Orthorhombic Ir5RhCo10 from first principles

This crystal was built from Rh3Co5 (I-4m2) by replacing 83.3% of the Rh by Ir in an ordered pattern.

Method
We optimised the atoms and lattice with plane-wave r2SCAN in VASP, keeping the symmetry. For comparison we relaxed it with PBEsol (VASP) and the machine-learned potential PET-OMat-S.

Computing times, on virtual CPUs of a shared Intel Xeon server
Method | k-points | One run
r2SCAN (VASP) | 6×6×6 | 13 min on 16 CPUs
PBEsol (VASP) | 6×6×6 | 5.3 min on 16 CPUs
PET-OMat-S | n/a | under 1 s on 1 CPU
One run is the wall time to compute the 16-atom cell from scratch, at fixed geometry with those k-points, plus any analysis of its bands, orbitals and charges, which differs between methods.

r2SCAN tends to overstate a metal's moments. Bulk Ir5RhCo10 was computed with parallel spins. At its relaxed geometry under PBEsol, one antiparallel start ends within 15 meV per magnetic atom, so the true order is left open. That test may not hold for r2SCAN, which finds much larger moments.

Structure
The crystal is orthorhombic (C222). Its primitive cell in fractional coordinates:
a, b, c = 5.183, 5.183, 7.85 Å; α, β, γ = 109.28°, 90°, 90°
Co 0 0 0
Co 0.5 0.5 0
Co 0 0.2494 0.4989
Co 0.5 0.7493 0.4986
Co 0.5 0.2507 0.5014
Co 0 0.7506 0.5011
Co 0.7512 0.8794 0.2611
Co 0.2488 0.3817 0.2611
Co 0.7512 0.1206 0.7389
Co 0.2488 0.6183 0.7389
Rh 0 0.5 0
Ir 0.5 0 0
Ir 0.7495 0.3776 0.257
Ir 0.2505 0.8794 0.257
Ir 0.7495 0.6224 0.743
Ir 0.2505 0.1206 0.743

Properties
Formation energy (eV/atom): r2SCAN gives 0.017, PBEsol gives 0.041, PET-OMat-S gives 0.040
Spin moment per atom (μB): r2SCAN gives 1.51, PBEsol gives 0.84
Volume per atom (Å³): r2SCAN gives 12.44, PBEsol gives 11.71, PET-OMat-S gives 12.15
Bulk modulus (GPa): PET-OMat-S gives 147

It has no band gap in r2SCAN, and the states at the Fermi level are mainly Co d and Ir d.

Stability
At 0 K, PET-OMat-S finds no imaginary vibration in a supercell of 64 atoms.